Relaxed structures: VPt3

In VPt3, every V atom was replaced by Ti, Nb or Ta. Each began in the structure of VPt3, and the atoms and the lattice relaxed within its symmetry.

TaPt3 (Pm-3m), relaxed in LDA (our DFT code):
{"group": "Pm-3m", "cell": {"a": 3.927}, "sites": [["Pt", "3c", 0, 0.5, 0.5], ["Ta", "1a", 0, 0, 0]]}

TiPt3 (Pm-3m), held on the lattice of VPt3, relaxed in PBEsol (VASP):
{"group": "Pm-3m", "cell": {"a": 3.868}, "sites": [["Pt", "3c", 0, 0.5, 0.5], ["Ti", "1a", 0, 0, 0]]}

TiPt3 (Pm-3m), held on the lattice of VPt3, relaxed in LDA (our DFT code):
{"group": "Pm-3m", "cell": {"a": 3.843}, "sites": [["Pt", "3c", 0, 0.5, 0.5], ["Ti", "1a", 0, 0, 0]]}

TiPt3 (Pm-3m), held on the lattice of VPt3, relaxed in r2SCAN (our DFT code):
{"group": "Pm-3m", "cell": {"a": 3.899}, "sites": [["Pt", "3c", 0, 0.5, 0.5], ["Ti", "1a", 0, 0, 0]]}
